Relaxed structures: Li2NbBiO6

The amount of P in Li2NbBiO6 was varied, by putting it in place of one O atom in cells of 20 and 10 atoms. In each cell the atoms and the lattice relaxed.

P substituting for O in Li2NbBiO6 (R-3), 8.33% P, spin-polarized, relaxed in PBE (VASP):
20
Lattice="-3.034 -4.7347 0.4528 2.6466 -4.5136 0.0866 -3.5839 -2.2222 10.9754" pbc="T T T"
Bi -3.044 -4.71 0.637
O -1.058 -1.577 1.608
O -1.103 -4.898 1.694
Li 0.056 -3.163 2.029
O -0.992 -7.597 2.213
Nb 0.064 -5.993 2.747
O 0.448 -4.309 3.706
Li -0.703 -8.564 3.906
O -2.108 -2.569 4.311
O -2.377 -5.546 4.514
Bi -0.52 -3.366 5.499
P -2.218 -5.589 6.05
O -3.331 -4.805 6.867
Li -3.063 -2.977 7.642
O -4.357 -7.1 7.921
Nb -4.022 -5.537 9.043
O -3.136 -3.84 9.344
Li -4.149 -8.281 9.721
O -3.09 -9.84 9.78
O -3.188 -6.562 10.298

P substituting for O in Li2NbBiO6 (R-3), 16.7% P, spin-polarized, relaxed in PBE (VASP):
10
Lattice="2.8673 5.1239 -0.0658 -3.073 5.2502 1.0763 -0.9829 -2.9218 5.0301" pbc="T T T"
P 0.246 2.416 1.471
Li 0.367 5.798 1.645
O -1.464 4.92 1.878
O -1.164 2.25 2.289
Nb -0.97 4.085 3.535
O 0.603 5.047 3.607
Li -0.639 0.942 3.915
Bi -0.799 -2.219 4.443
O -2.302 4.717 4.679
O -0.209 2.658 4.751
